Relaxed structures: Sc2Ru12P7

One point defect at a time was put into Sc2Ru12P7: P vacancy (5-fold site); Sc vacancy (15-fold site). The perfect cell has 42 atoms. Its lattice was held, and the atoms relaxed.

Sc2Ru12P7 (P-6), relaxed in r2SCAN:
{"group": "P-6", "cell": {"a": 9.29, "c": 3.889}, "sites": [["P", "1e", "2/3", "1/3", 0], ["P", "3j", 0.0942, 0.451, 0], ["P", "3k", 0.2642, 0.2131, 0.5], ["Ru", "3j", 0.0933, 0.6916, 0], ["Ru", "3j", 0.3927, 0.1686, 0], ["Ru", "3k", 0.0595, 0.2803, 0.5], ["Ru", "3k", 0.5446, 0.4189, 0.5], ["Sc", "1a", 0, 0, 0], ["Sc", "1d", "1/3", "2/3", 0.5]]}

Sc2Ru12P7 (P-6), relaxed in PBEsol:
{"group": "P-6", "cell": {"a": 9.263, "c": 3.853}, "sites": [["P", "1e", "2/3", "1/3", 0], ["P", "3j", 0.0931, 0.6413, 0], ["P", "3k", 0.2635, 0.0498, 0.5], ["Ru", "3j", 0.0936, 0.4004, 0], ["Ru", "3j", 0.3925, 0.2231, 0], ["Ru", "3k", 0.0583, 0.7779, 0.5], ["Ru", "3k", 0.5451, 0.1242, 0.5], ["Sc", "1a", 0, 0, 0], ["Sc", "1d", "1/3", "2/3", 0.5]]}

A neutral P vacancy (5-fold site) in Sc2Ru12P7 (P-6), 42-atom cell, relaxed in r2SCAN:
41
Lattice="0 0 7.7771 9.29 0 0 -4.645 8.0454 0" pbc="T T T"
Sc 0.01 0.002 0
Ru 6.449 1.401 0
Ru 2.631 1.705 0
P 4.656 2.735 0
Ru -1.1 3.576 0
P 1.216 3.64 0
Ru 5.144 4.93 0
Ru 2.477 5.549 0
Ru -1.401 7.103 0
P 0.889 7.298 0
P 2.186 0.408 1.946
P 7.814 1.724 1.928
Ru 0.723 2.31 1.901
Ru 3.336 3.626 1.925
Sc -0.032 5.38 1.944
P 3.876 5.909 1.947
Ru -3.082 6.248 1.936
Ru 2.303 7.561 1.932
Ru 4.463 0.969 1.958
Ru 6.189 3.38 1.965
Ru 6.432 1.336 3.889
Ru 2.562 1.806 3.889
P 4.629 2.637 3.889
Ru -1.015 3.241 3.889
P 1.193 3.638 3.889
Ru 4.906 4.859 3.889
P -2.124 5.178 3.889
Ru 2.356 5.552 3.889
Ru -1.351 7.288 3.889
P 0.891 7.28 3.889
Sc 4.658 8.007 3.889
P 2.186 0.408 5.831
Ru 4.463 0.969 5.819
P 7.814 1.724 5.849
Ru 6.189 3.38 5.812
Sc -0.032 5.38 5.833
P 3.876 5.909 5.83
Ru -3.082 6.248 5.841
Ru 2.303 7.561 5.845
Ru 0.723 2.31 5.876
Ru 3.336 3.626 5.852

A neutral P vacancy (5-fold site) in Sc2Ru12P7 (P-6), 42-atom cell, relaxed in PBEsol:
41
Lattice="0 0 7.7068 9.2629 0 0 -4.6315 8.0219 0" pbc="T T T"
Sc 0.006 0.001 0
Ru 6.43 1.406 0
Ru 2.62 1.693 0
P 4.63 2.719 0
Ru -1.099 3.552 0
P 1.22 3.636 0
Ru 5.103 4.909 0
Ru 2.469 5.544 0
Ru -1.402 7.092 0
P 0.877 7.284 0
P 2.181 0.392 1.929
Ru 4.464 0.954 1.938
P 7.799 1.733 1.906
Ru 0.731 2.301 1.883
Ru 3.299 3.616 1.914
Sc -0.014 5.366 1.936
P 3.865 5.898 1.929
Ru -3.056 6.202 1.9
Ru 2.299 7.553 1.914
Ru 6.162 3.377 1.951
Ru 6.414 1.339 3.853
Ru 2.559 1.79 3.853
P 4.615 2.639 3.853
Ru -1.006 3.216 3.853
P 1.205 3.631 3.853
Ru 4.883 4.858 3.853
P -2.116 5.146 3.853
Ru 2.35 5.554 3.853
Ru -1.365 7.263 3.853
P 0.875 7.271 3.853
Sc 4.64 7.989 3.853
P 2.181 0.392 5.778
Ru 4.464 0.954 5.769
P 7.799 1.733 5.801
Ru 0.731 2.301 5.823
Ru 6.162 3.377 5.756
Ru 3.299 3.616 5.793
Sc -0.014 5.366 5.771
P 3.865 5.898 5.778
Ru -3.056 6.202 5.807
Ru 2.299 7.553 5.793

A neutral Sc vacancy (15-fold site) in Sc2Ru12P7 (P-6), 42-atom cell, relaxed in r2SCAN:
{"group": "P-6", "cell": {"a": 9.29, "c": 7.777}, "sites": [["P", "2i", "2/3", "1/3", 0.2492], ["P", "3j", 0.2642, 0.2178, 0], ["P", "3k", 0.2649, 0.2132, 0.5], ["P", "6l", 0.0945, 0.4531, 0.2532], ["Ru", "3j", 0.0552, 0.2786, 0], ["Ru", "3j", 0.5455, 0.4181, 0], ["Ru", "3k", 0.0596, 0.2805, 0.5], ["Ru", "3k", 0.545, 0.4187, 0.5], ["Ru", "6l", 0.0921, 0.694, 0.2482], ["Ru", "6l", 0.393, 0.1684, 0.2508], ["Sc", "1c", "1/3", "2/3", 0], ["Sc", "2g", 0, 0, 0.2475]]}

A neutral Sc vacancy (15-fold site) in Sc2Ru12P7 (P-6), 42-atom cell, relaxed in PBEsol:
{"group": "P-6", "cell": {"a": 9.263, "c": 7.707}, "sites": [["P", "2i", "2/3", "1/3", 0.2508], ["P", "3j", 0.2645, 0.0501, 0], ["P", "3k", 0.2635, 0.0458, 0.5], ["P", "6l", 0.0941, 0.6399, 0.2464], ["Ru", "3j", 0.0579, 0.7783, 0], ["Ru", "3j", 0.5459, 0.1253, 0], ["Ru", "3k", 0.0547, 0.7753, 0.5], ["Ru", "3k", 0.5461, 0.1261, 0.5], ["Ru", "6l", 0.0921, 0.3968, 0.2517], ["Ru", "6l", 0.3927, 0.2239, 0.2494], ["Sc", "1d", "1/3", "2/3", 0.5], ["Sc", "2g", 0, 0, 0.2524]]}
